Relaxed structures: CaMn7O12

One point defect at a time was put into CaMn7O12: O vacancy; Mn vacancy (6-fold site). The perfect cell has 40 atoms. Its lattice was held, and the atoms relaxed.

A neutral O vacancy in CaMn7O12 (Im-3), 40-atom cell, spin-polarized, not the ground state, relaxed in r2SCAN:
39
Lattice="5.203 3.0039 -4.2482 -5.203 3.0039 -4.2482 0 6.0079 4.2482" pbc="T T T"
Mn -2.598 4.526 -6.354
O -0.667 4.572 -6.406
O -0.882 7.297 -6.436
Mn 0.016 6.004 -5.307
O -2.667 3.418 -4.773
O -0.932 9.605 -4.808
O 0.945 4.683 -4.226
O -1.61 5.915 -4.161
Mn -2.597 7.528 -4.23
O 0.708 7.467 -4.231
O -4.265 5.344 -3.674
Mn -2.597 4.495 -3.174
Mn 2.617 4.494 -3.172
Mn 0.007 9.034 -3.19
O -0.951 3.588 -2.678
O 2.53 6.375 -2.683
O -1.612 8.04 -2.662
Mn -2.622 1.574 -2.098
Mn -5.167 5.972 -2.105
Ca -0.011 6.024 -2.126
O -4.268 7.679 -2.084
O 1.625 3.989 -1.561
O -2.563 5.579 -1.561
O 0.925 8.396 -1.587
Mn 0.019 2.994 -1.05
Mn 2.604 7.504 -1.083
Mn -2.618 7.518 -1.047
O -1.596 2.025 -0.522
Mn -2.593 4.415 -0.054
O -0.668 4.528 -0.072
O 1.589 6.162 -0.068
O -0.94 7.319 -0.064
Mn -0.007 9.002 -0.016
O -3.662 7.157 0.576
O 2.672 8.618 0.552
Mn -0.014 5.993 1.055
O -1.592 5.854 2.19
O 0.678 7.467 2.18
Ca -0.059 6.004 4.174

A neutral O vacancy in CaMn7O12 (Im-3), 40-atom cell, spin-polarized, not the ground state, relaxed in PBEsol:
39
Lattice="5.1683 2.9839 -4.2199 -5.1683 2.9839 -4.2199 0 5.9679 4.2199" pbc="T T T"
O -0.659 4.538 -6.372
O -0.88 7.242 -6.4
Mn 0.005 5.961 -5.267
O -2.655 3.385 -4.743
O 0.942 4.654 -4.194
O 0.695 7.422 -4.2
Mn -2.581 7.482 -4.2
O -1.591 5.871 -4.127
O -4.238 5.303 -3.658
Mn -2.573 4.472 -3.161
Mn 0.01 8.973 -3.169
Mn 2.599 4.464 -3.147
O -0.943 3.566 -2.655
O 2.505 6.336 -2.662
O -1.599 7.986 -2.641
Mn -2.606 1.568 -2.083
Mn -5.124 5.927 -2.085
Ca -0.003 5.986 -2.1
Mn -2.583 10.44 -2.111
O 1.611 3.969 -1.551
O -2.546 5.551 -1.553
O 0.921 8.334 -1.577
Mn 2.59 7.457 -1.079
Mn 0.021 2.976 -1.043
Mn -2.6 7.466 -1.038
O 4.243 6.563 -0.556
O -1.593 2.022 -0.521
Mn -2.578 4.372 -0.065
O -0.663 4.507 -0.075
O 1.578 6.124 -0.066
O -0.931 7.265 -0.065
Mn 0.004 8.935 -0.008
O 2.657 8.56 0.541
O -3.639 7.122 0.579
Mn -0.018 5.951 1.051
O 0.926 4.647 2.153
O -1.584 5.829 2.182
O 0.668 7.412 2.165
Ca -0.057 5.964 4.148

A neutral Mn vacancy (6-fold site) in CaMn7O12 (Im-3), 40-atom cell, spin-polarized, not the ground state, relaxed in r2SCAN:
{"group": "R-3", "cell": {"a": 10.406, "c": 12.745}, "sites": [["Ca", "6c", 0, 0, 0.2847], ["Mn", "3a", 0, 0, 0], ["Mn", "9d", 0, 0.5, 0.5], ["Mn", "9e", 0, 0.5, 0], ["Mn", "18f", 0.0094, 0.502, 0.2435], ["O", "18f", 0.017, 0.1669, 0.9134], ["O", "18f", 0.025, 0.1837, 0.4148], ["O", "18f", 0.0406, 0.2644, 0.2078], ["O", "18f", 0.0438, 0.2553, 0.7048]]}

A neutral Mn vacancy (6-fold site) in CaMn7O12 (Im-3), 40-atom cell, spin-polarized, not the ground state, relaxed in PBEsol:
{"group": "R-3", "cell": {"a": 10.337, "c": 12.66}, "sites": [["Ca", "6c", 0, 0, 0.2833], ["Mn", "3a", 0, 0, 0], ["Mn", "9d", 0, 0.5, 0.5], ["Mn", "9e", 0, 0.5, 0], ["Mn", "18f", 0.0097, 0.5013, 0.2431], ["O", "18f", 0.0161, 0.1659, 0.9129], ["O", "18f", 0.0246, 0.1829, 0.4153], ["O", "18f", 0.0407, 0.2639, 0.2077], ["O", "18f", 0.0444, 0.2555, 0.7048]]}
